Relaxed structures: GaAl4Sb5

In GaAl4Sb5, a fraction x of the Al atoms was replaced by In. Every composition used one cell of 10 atoms with 4 of these sites, and the atoms and the lattice relaxed.

GaAl4Sb5 (Imm2), relaxed in PBE+D4 (CP2K):
{"group": "Imm2", "cell": {"a": 4.356, "b": 21.753, "c": 6.145}, "sites": [["Al", "4d", 0, 0.1998, 0.9997], ["Al", "4d", 0, 0.4002, 0.9999], ["Ga", "2a", 0, 0, 0.0001], ["Sb", "2b", 0, 0.5, 0.2502], ["Sb", "4d", 0, 0.0999, 0.2504], ["Sb", "4d", 0, 0.3, 0.2498]]}

GaAl3InSb5 (Cm), relaxed in PBE+D4 (CP2K):
{"group": "Cm", "cell": {"a": 22.879, "b": 4.407, "c": 6.229, "beta": 105.75}, "sites": [["Al", "2a", 0.2026, 0, 0.2031], ["Al", "2a", 0.3027, 0.5, 0.8019], ["Al", "2a", 0.3977, 0, 0.3964], ["Ga", "2a", 0.4964, 0.5, 0.9977], ["In", "2a", 0.1003, 0.5, 0.6004], ["Sb", "2a", 0.0996, 0, 0.8771], ["Sb", "2a", 0.2061, 0.5, 0.4485], ["Sb", "2a", 0.3, 0, 0.0439], ["Sb", "2a", 0.3999, 0.5, 0.6429], ["Sb", "2a", 0.4946, 0, 0.2382]]}

GaAl2In2Sb5 (Cm), relaxed in r2SCAN (VASP):
{"group": "Cm", "cell": {"a": 23.206, "b": 4.468, "c": 6.319, "beta": 105.79}, "sites": [["Al", "2a", 0.1997, 0, 0.2023], ["Al", "2a", 0.4008, 0, 0.3997], ["Ga", "2a", 0.4995, 0.5, 0.9982], ["In", "2a", 0.0972, 0.5, 0.5968], ["In", "2a", 0.3027, 0.5, 0.8024], ["Sb", "2a", 0.0996, 0, 0.8691], ["Sb", "2a", 0.2, 0.5, 0.4382], ["Sb", "2a", 0.2999, 0, 0.07], ["Sb", "2a", 0.4057, 0.5, 0.6431], ["Sb", "2a", 0.4948, 0, 0.2301]]}

GaAl2In2Sb5 (Cm), relaxed in PBEsol (VASP):
{"group": "Cm", "cell": {"a": 23.116, "b": 4.454, "c": 6.289, "beta": 105.77}, "sites": [["Al", "2a", 0.1996, 0, 0.2021], ["Al", "2a", 0.4008, 0, 0.4001], ["Ga", "2a", 0.4996, 0.5, 0.9987], ["In", "2a", 0.0972, 0.5, 0.5966], ["In", "2a", 0.3028, 0.5, 0.8024], ["Sb", "2a", 0.0994, 0, 0.8682], ["Sb", "2a", 0.2, 0.5, 0.4389], ["Sb", "2a", 0.2999, 0, 0.0691], ["Sb", "2a", 0.4058, 0.5, 0.6438], ["Sb", "2a", 0.495, 0, 0.23]]}

GaAl2In2Sb5 (Cm), relaxed in PBE+D4 (CP2K):
{"group": "Cm", "cell": {"a": 23.164, "b": 4.46, "c": 6.309, "beta": 105.78}, "sites": [["Al", "2a", 0.1999, 0, 0.2034], ["Al", "2a", 0.4005, 0, 0.3998], ["Ga", "2a", 0.4998, 0.5, 0.9978], ["In", "2a", 0.0968, 0.5, 0.596], ["In", "2a", 0.3029, 0.5, 0.8026], ["Sb", "2a", 0.1002, 0, 0.8704], ["Sb", "2a", 0.1999, 0.5, 0.4375], ["Sb", "2a", 0.2999, 0, 0.0715], ["Sb", "2a", 0.4059, 0.5, 0.6415], ["Sb", "2a", 0.4941, 0, 0.2297]]}

GaAlIn3Sb5 (Cm), relaxed in r2SCAN (VASP):
{"group": "Cm", "cell": {"a": 23.476, "b": 4.521, "c": 6.401, "beta": 105.81}, "sites": [["Al", "2a", 0.3023, 0.5, 0.8038], ["Ga", "2a", 0.4979, 0.5, 0.9968], ["In", "2a", 0.0992, 0.5, 0.5988], ["In", "2a", 0.2001, 0, 0.2008], ["In", "2a", 0.4004, 0, 0.3994], ["Sb", "2a", 0.0946, 0, 0.8564], ["Sb", "2a", 0.2052, 0.5, 0.4678], ["Sb", "2a", 0.3, 0, 0.0325], ["Sb", "2a", 0.4003, 0.5, 0.6643], ["Sb", "2a", 0.4999, 0, 0.2295]]}

GaAlIn3Sb5 (Cm), relaxed in PBE+D4 (CP2K):
{"group": "Cm", "cell": {"a": 23.458, "b": 4.518, "c": 6.399, "beta": 105.81}, "sites": [["Al", "2a", 0.3025, 0.5, 0.8034], ["Ga", "2a", 0.497, 0.5, 0.9984], ["In", "2a", 0.0999, 0.5, 0.5999], ["In", "2a", 0.2002, 0, 0.1993], ["In", "2a", 0.4002, 0, 0.3987], ["Sb", "2a", 0.0002, 0.5, 0.2314], ["Sb", "2a", 0.0941, 0, 0.8571], ["Sb", "2a", 0.2058, 0.5, 0.4681], ["Sb", "2a", 0.3002, 0, 0.0299], ["Sb", "2a", 0.3999, 0.5, 0.6637]]}

GaIn4Sb5 (Imm2), relaxed in PBE+D4 (CP2K):
{"group": "Imm2", "cell": {"a": 4.579, "b": 22.903, "c": 6.47}, "sites": [["Ga", "2a", 0, 0, 0.0037], ["In", "4d", 0, 0.1972, 0.9974], ["In", "4d", 0, 0.4035, 0.0015], ["Sb", "2b", 0, 0.5, 0.2772], ["Sb", "4d", 0, 0.0946, 0.2439], ["Sb", "4d", 0, 0.3, 0.2418]]}
